Relaxed structures: Ni2B

In Ni2B at 8 GPa, every B atom was replaced by C, Al, P or Ga. Each began in the structure of Ni2B, and the atoms and the lattice relaxed at 8 GPa within its symmetry.

Ni2B (I4/mcm), at 8 GPa, relaxed in r2SCAN+SOC (our DFT code):
{"group": "I4/mcm", "cell": {"a": 4.887, "c": 4.169}, "sites": [["B", "4a", 0, 0, 0.25], ["Ni", "8h", 0.1683, 0.3317, 0.5]]}

Ni2B (I4/mcm), at 8 GPa, relaxed in r2SCAN-L (VASP):
{"group": "I4/mcm", "cell": {"a": 4.907, "c": 4.191}, "sites": [["B", "4a", 0, 0, 0.25], ["Ni", "8h", 0.1685, 0.3315, 0.5]]}

Ni2C (I4/mcm), at 8 GPa, relaxed in r2SCAN (our DFT code):
{"group": "I4/mcm", "cell": {"a": 4.677, "c": 4.582}, "sites": [["C", "4a", 0, 0, 0.25], ["Ni", "8h", 0.1878, 0.3122, 0.5]]}

Ni2C (I4/mcm), at 8 GPa, relaxed in PBEsol (our DFT code):
{"group": "I4/mcm", "cell": {"a": 4.688, "c": 4.483}, "sites": [["C", "4a", 0, 0, 0.25], ["Ni", "8h", 0.1839, 0.3161, 0.5]]}

Ni2C (I4/mcm), at 8 GPa, relaxed in LDA (VASP):
{"group": "I4/mcm", "cell": {"a": 4.652, "c": 4.453}, "sites": [["C", "4a", 0, 0, 0.25], ["Ni", "8h", 0.184, 0.316, 0.5]]}

Ni2C (I4/mcm), at 8 GPa, relaxed in r2SCAN+SOC (our DFT code):
{"group": "I4/mcm", "cell": {"a": 4.675, "c": 4.588}, "sites": [["C", "4a", 0, 0, 0.25], ["Ni", "8h", 0.188, 0.312, 0.5]]}

Ni2C (I4/mcm), at 8 GPa, relaxed in r2SCAN-L (VASP):
{"group": "I4/mcm", "cell": {"a": 4.698, "c": 4.629}, "sites": [["C", "4a", 0, 0, 0.25], ["Ni", "8h", 0.189, 0.311, 0.5]]}

Ni2C (I4/mcm), at 8 GPa, relaxed in HSE06 (our DFT code):
{"group": "I4/mcm", "cell": {"a": 4.618, "c": 4.718}, "sites": [["C", "4a", 0, 0, 0.25], ["Ni", "8h", 0.1997, 0.3003, 0.5]]}

Ni2Al (I4/mcm), at 8 GPa, relaxed in r2SCAN (our DFT code):
{"group": "I4/mcm", "cell": {"a": 5.282, "c": 4.896}, "sites": [["Al", "4a", 0, 0, 0.25], ["Ni", "8h", 0.1535, 0.3465, 0.5]]}

Ni2Al (I4/mcm), at 8 GPa, relaxed in PBEsol (our DFT code):
{"group": "I4/mcm", "cell": {"a": 5.273, "c": 4.896}, "sites": [["Al", "4a", 0, 0, 0.25], ["Ni", "8h", 0.1537, 0.3463, 0.5]]}

Ni2Al (I4/mcm), at 8 GPa, relaxed in LDA (VASP):
{"group": "I4/mcm", "cell": {"a": 5.216, "c": 4.874}, "sites": [["Al", "4a", 0, 0, 0.25], ["Ni", "8h", 0.1536, 0.3464, 0.5]]}

Ni2Al (I4/mcm), at 8 GPa, relaxed in r2SCAN+SOC (our DFT code):
{"group": "I4/mcm", "cell": {"a": 5.282, "c": 4.895}, "sites": [["Al", "4a", 0, 0, 0.25], ["Ni", "8h", 0.1535, 0.3465, 0.5]]}

Ni2Al (I4/mcm), at 8 GPa, relaxed in r2SCAN-L (VASP):
{"group": "I4/mcm", "cell": {"a": 5.309, "c": 4.905}, "sites": [["Al", "4a", 0, 0, 0.25], ["Ni", "8h", 0.154, 0.346, 0.5]]}

Ni2Al (I4/mcm), at 8 GPa, relaxed in HSE06 (our DFT code):
{"group": "I4/mcm", "cell": {"a": 5.251, "c": 4.947}, "sites": [["Al", "4a", 0, 0, 0.25], ["Ni", "8h", 0.1553, 0.3447, 0.5]]}

Ni2P (I4/mcm), at 8 GPa, relaxed in r2SCAN (our DFT code):
{"group": "I4/mcm", "cell": {"a": 5.065, "c": 5.06}, "sites": [["Ni", "8h", 0.1802, 0.3198, 0.5], ["P", "4a", 0, 0, 0.25]]}

Ni2P (I4/mcm), at 8 GPa, relaxed in PBEsol (our DFT code):
{"group": "I4/mcm", "cell": {"a": 5.089, "c": 4.93}, "sites": [["Ni", "8h", 0.1753, 0.3247, 0.5], ["P", "4a", 0, 0, 0.25]]}

Ni2P (I4/mcm), at 8 GPa, relaxed in LDA (VASP):
{"group": "I4/mcm", "cell": {"a": 5.025, "c": 4.976}, "sites": [["Ni", "8h", 0.1758, 0.3242, 0.5], ["P", "4a", 0, 0, 0.25]]}

Ni2P (I4/mcm), at 8 GPa, relaxed in r2SCAN+SOC (our DFT code):
{"group": "I4/mcm", "cell": {"a": 5.06, "c": 5.071}, "sites": [["Ni", "8h", 0.1805, 0.3195, 0.5], ["P", "4a", 0, 0, 0.25]]}

Ni2P (I4/mcm), at 8 GPa, relaxed in r2SCAN-L (VASP) (doubtful: it relaxed to a cell whose proportions differ from the given one's by over 8%):
{"group": "I4/mcm", "cell": {"a": 4.964, "c": 5.462}, "sites": [["Ni", "8h", 0.1864, 0.3136, 0.5], ["P", "4a", 0, 0, 0.25]]}

Ni2P (I4/mcm), at 8 GPa, relaxed in HSE06 (our DFT code):
{"group": "I4/mcm", "cell": {"a": 5.138, "c": 4.837}, "sites": [["Ni", "8h", 0.1772, 0.3228, 0.5], ["P", "4a", 0, 0, 0.25]]}

Ni2Ga (I4/mcm), at 8 GPa, relaxed in r2SCAN (our DFT code) (doubtful):
{"group": "I4/mcm", "cell": {"a": 5.339, "c": 4.855}, "sites": [["Ga", "4a", 0, 0, 0.25], ["Ni", "8h", 0.1528, 0.3472, 0.5]]}

Ni2Ga (I4/mcm), at 8 GPa, relaxed in PBEsol (our DFT code):
{"group": "I4/mcm", "cell": {"a": 5.329, "c": 4.841}, "sites": [["Ga", "4a", 0, 0, 0.25], ["Ni", "8h", 0.1529, 0.3471, 0.5]]}

Ni2Ga (I4/mcm), at 8 GPa, relaxed in LDA (VASP):
{"group": "I4/mcm", "cell": {"a": 5.272, "c": 4.809}, "sites": [["Ga", "4a", 0, 0, 0.25], ["Ni", "8h", 0.1529, 0.3471, 0.5]]}

Ni2Ga (I4/mcm), at 8 GPa, relaxed in r2SCAN+SOC (our DFT code):
{"group": "I4/mcm", "cell": {"a": 5.336, "c": 4.858}, "sites": [["Ga", "4a", 0, 0, 0.25], ["Ni", "8h", 0.1529, 0.3471, 0.5]]}

Ni2Ga (I4/mcm), at 8 GPa, relaxed in r2SCAN-L (VASP):
{"group": "I4/mcm", "cell": {"a": 5.364, "c": 4.883}, "sites": [["Ga", "4a", 0, 0, 0.25], ["Ni", "8h", 0.1532, 0.3468, 0.5]]}

Ni2Ga (I4/mcm), at 8 GPa, relaxed in HSE06 (our DFT code):
{"group": "I4/mcm", "cell": {"a": 5.302, "c": 4.954}, "sites": [["Ga", "4a", 0, 0, 0.25], ["Ni", "8h", 0.1551, 0.3449, 0.5]]}
